Relaxed structures: As4Se3

In As4Se3, one As atom in 28 (3-fold site) was replaced by Si, P or Pb. All runs used one cell of 49 atoms, in which the atoms and the lattice relaxed.

As4Se3 (R-3m), relaxed in rVV10:
{"group": "R-3m", "cell": {"a": 3.866, "c": 38.993}, "sites": [["As", "6c", 0, 0, 0.1497], ["As", "6c", 0, 0, 0.2874], ["Se", "3a", 0, 0, 0], ["Se", "6c", 0, 0, 0.4171]]}

Si substituting for As (3-fold site) in As4Se3 (R-3m), 1 in 28, spin-polarized, relaxed in rVV10:
{"group": "R3", "cell": {"a": 10.216, "c": 38.975}, "sites": [["As", "3a", 0, 0, 0.2895], ["As", "3a", 0, 0, 0.7108], ["As", "3a", 0, 0, 0.8503], ["As", "9b", 0.0469, 0.8098, 0.8161], ["As", "9b", 0.0483, 0.81, 0.5168], ["As", "9b", 0.0504, 0.8089, 0.3811], ["As", "9b", 0.0528, 0.8108, 0.9532], ["As", "9b", 0.1426, 0.4276, 0.2874], ["As", "9b", 0.144, 0.4291, 0.1494], ["As", "9b", 0.1456, 0.4307, 0.7126], ["As", "9b", 0.1466, 0.4333, 0.848], ["Se", "3a", 0, 0, 0.0018], ["Se", "3a", 0, 0, 0.4182], ["Se", "3a", 0, 0, 0.5828], ["Se", "9b", 0.0449, 0.8109, 0.0848], ["Se", "9b", 0.0464, 0.8083, 0.2498], ["Se", "9b", 0.0473, 0.8096, 0.6675], ["Se", "9b", 0.1394, 0.4276, 0.5825], ["Se", "9b", 0.1429, 0.4283, 0.9992], ["Se", "9b", 0.144, 0.4278, 0.4173], ["Si", "3a", 0, 0, 0.1499]]}

P substituting for As (3-fold site) in As4Se3 (R-3m), 1 in 28, relaxed in rVV10:
{"group": "R3", "cell": {"a": 10.208, "c": 38.994}, "sites": [["As", "3a", 0, 0, 0.2882], ["As", "3a", 0, 0, 0.7119], ["As", "3a", 0, 0, 0.8502], ["As", "9b", 0.0468, 0.8075, 0.3801], ["As", "9b", 0.0483, 0.8089, 0.8161], ["As", "9b", 0.0501, 0.8104, 0.9541], ["As", "9b", 0.0503, 0.8113, 0.5167], ["As", "9b", 0.1421, 0.4279, 0.287], ["As", "9b", 0.1433, 0.4277, 0.7124], ["As", "9b", 0.1442, 0.4264, 0.1493], ["As", "9b", 0.1491, 0.4367, 0.8499], ["P", "3a", 0, 0, 0.1519], ["Se", "3a", 0, 0, 0.0002], ["Se", "3a", 0, 0, 0.4178], ["Se", "3a", 0, 0, 0.5825], ["Se", "9b", 0.0464, 0.8092, 0.084], ["Se", "9b", 0.0476, 0.809, 0.2496], ["Se", "9b", 0.0478, 0.8097, 0.6671], ["Se", "9b", 0.1415, 0.4286, 0.5827], ["Se", "9b", 0.143, 0.4282, 0.4172], ["Se", "9b", 0.1431, 0.4285, 0.9995]]}

Pb substituting for As (3-fold site) in As4Se3 (R-3m), 1 in 28, relaxed in rVV10:
{"group": "R3", "cell": {"a": 10.27, "c": 39.274}, "sites": [["As", "3a", 0, 0, 0.2879], ["As", "3a", 0, 0, 0.7141], ["As", "3a", 0, 0, 0.8503], ["As", "9b", 0.0398, 0.8048, 0.5173], ["As", "9b", 0.0446, 0.8061, 0.9527], ["As", "9b", 0.0467, 0.8111, 0.8175], ["As", "9b", 0.054, 0.8157, 0.3782], ["As", "9b", 0.1277, 0.4095, 0.8512], ["As", "9b", 0.138, 0.4331, 0.1509], ["As", "9b", 0.1448, 0.4305, 0.2886], ["As", "9b", 0.1456, 0.4337, 0.7121], ["Pb", "3a", 0, 0, 0.145], ["Se", "3a", 0, 0, 0.0021], ["Se", "3a", 0, 0, 0.4158], ["Se", "3a", 0, 0, 0.5841], ["Se", "9b", 0.0458, 0.8086, 0.2502], ["Se", "9b", 0.0466, 0.8088, 0.6657], ["Se", "9b", 0.0489, 0.8101, 0.0827], ["Se", "9b", 0.1422, 0.4285, 0.0004], ["Se", "9b", 0.1434, 0.4273, 0.5827], ["Se", "9b", 0.1445, 0.4289, 0.4168]]}
